Relaxed structures: AgCuSn

The outermost plane of Sn on both faces of a (001) film of AgCuSn was replaced by In, Sb or Au. The film has 12 atoms in its cell. They relaxed, at the in-plane lattice that an earlier step gave it.

A (001) film of AgCuSn, about 13 Å thick, relaxed in PBEsol (VASP):
12
Lattice="4.1233 0 0 0 4.1233 0 0 0 22.9921" pbc="T T F"
Sn 0 0 6.463
Ag 2.062 2.062 6.652
Cu 2.062 0 8.325
Cu 0 2.062 8.325
Sn 0 0 10.11
Ag 2.062 2.062 10.051
Ag 0 0 12.941
Sn 2.062 2.062 12.882
Cu 2.062 0 14.667
Cu 0 2.062 14.667
Ag 0 0 16.34
Sn 2.062 2.062 16.529

A (001) film of AgCuSn, about 13 Å thick, with In for the outermost Sn, relaxed in PBEsol (VASP):
12
Lattice="4.1233 0 0 0 4.1233 0 0 0 23.0682" pbc="T T F"
In 0 0 6.587
Ag 2.062 2.062 6.726
Cu 2.062 0 8.406
Cu 0 2.062 8.406
Ag 2.062 2.062 10.072
Sn 0 0 10.214
Sn 2.062 2.062 12.854
Ag 0 0 12.996
Cu 2.062 0 14.662
Cu 0 2.062 14.662
Ag 0 0 16.342
In 2.062 2.062 16.481

A (001) film of AgCuSn, about 13 Å thick, with Sb for the outermost Sn, relaxed in PBEsol (VASP):
12
Lattice="4.1233 0 0 0 4.1233 0 0 0 23.0682" pbc="T T F"
Sb 0 0 6.553
Ag 2.062 2.062 6.706
Cu 2.062 0 8.367
Cu 0 2.062 8.367
Ag 2.062 2.062 10.102
Sn 0 0 10.152
Sn 2.062 2.062 12.916
Ag 0 0 12.966
Cu 2.062 0 14.701
Cu 0 2.062 14.701
Ag 0 0 16.362
Sb 2.062 2.062 16.515

A (001) film of AgCuSn, about 13 Å thick, with Au for the outermost Sn, relaxed in PBEsol (VASP):
12
Lattice="4.1233 0 0 0 4.1233 0 0 0 23.0682" pbc="T T F"
Ag 2.062 2.062 6.687
Au 0 0 6.78
Cu 2.062 0 8.374
Cu 0 2.062 8.374
Ag 2.062 2.062 10.056
Sn 0 0 10.233
Sn 2.062 2.062 12.836
Ag 0 0 13.012
Cu 2.062 0 14.694
Cu 0 2.062 14.694
Au 2.062 2.062 16.289
Ag 0 0 16.382
